YZn2Si2 (C2/m)

This crystal was derived from YAl2Si2 (C2/m) by replacing Al by Zn.

Method
Structure relaxed by PBEsol in a DFT program. Relaxed separately: r2SCAN.

Computing times, on virtual CPUs of a shared AMD EPYC server
Method | k-points | One run
PBEsol | 10×10×7 | 52 s on 1 CPU
r2SCAN | 10×10×7 | 79 s on 1 CPU
HSE06 | 8×8×6 | 77 s on 2 CPUs
HSE03 | 8×8×6 | 78 s on 2 CPUs
One run is the wall time to compute the 5-atom cell from scratch, at fixed geometry with those k-points, plus any analysis of its bands, orbitals and charges, which differs between methods.

The relaxed crystal lies within 0.1 Å of the higher symmetry I4/mmm. In a test of crystals so near a higher symmetry, about one in twenty had stopped over 1 meV per atom short of its minimum. The plasma energy is the unscreened one, from the bands' slopes on the Fermi surface, which was sampled on a fine grid of its own, and not on the k-mesh. It is not the plasmon's energy, which is shifted by transitions between bands. Among metals that have been measured, Drude fits to optical data mostly come within 10% of such values for simple and noble metals. They are up to about 40% lower for transition metals and their compounds, and lower still for strongly correlated ones. The mean over directions is a root mean square. The resistivity is only the part that phonons cause in a perfect, ordered crystal, by the Boltzmann equation with harmonic phonons and no thermal expansion. In tests, half of 74 compounds measured 1.1 to 2 times r2SCAN's value, or 1.2 to 2.1 times PBEsol's, in part from their defects. A quarter measured more, carbides often several times as much, and a few about a third less than was computed. The mean over directions is the inverse of the mean conductivity, and is near a polycrystal's value.

Structure
The crystal is monoclinic (C2/m). Its primitive cell in extended XYZ format, in Å:
5
Lattice="2.7997 -2.8021 -0.0495 2.7997 2.8021 -0.0495 -2.7625 0 5.4404" pbc="T T T"
Zn 1.418 -1.391 2.671
Zn 1.418 1.391 2.671
Si 0.028 0 4.217
Si 2.809 0 1.124
Y 0 0 0

Stability
At 0 K, PBEsol finds no imaginary vibration in a supercell of 160 atoms.

Properties
Formation energy (eV/atom): PBEsol gives −0.395, r2SCAN gives −0.370
Volume per atom (Å³): PBEsol gives 16.92, r2SCAN gives 17.31
Resistivity from phonons at 300 K (mean over directions), in μΩ cm: PBEsol gives 17.3
Drude plasma energy (mean over directions), in eV: PBEsol gives 5.82, r2SCAN gives 5.84

It has no band gap in PBEsol. It has none in HSE06 or HSE03 either. The machine-learned potential MACE-MPA-0 has no result, as it relaxes the parent to another structure.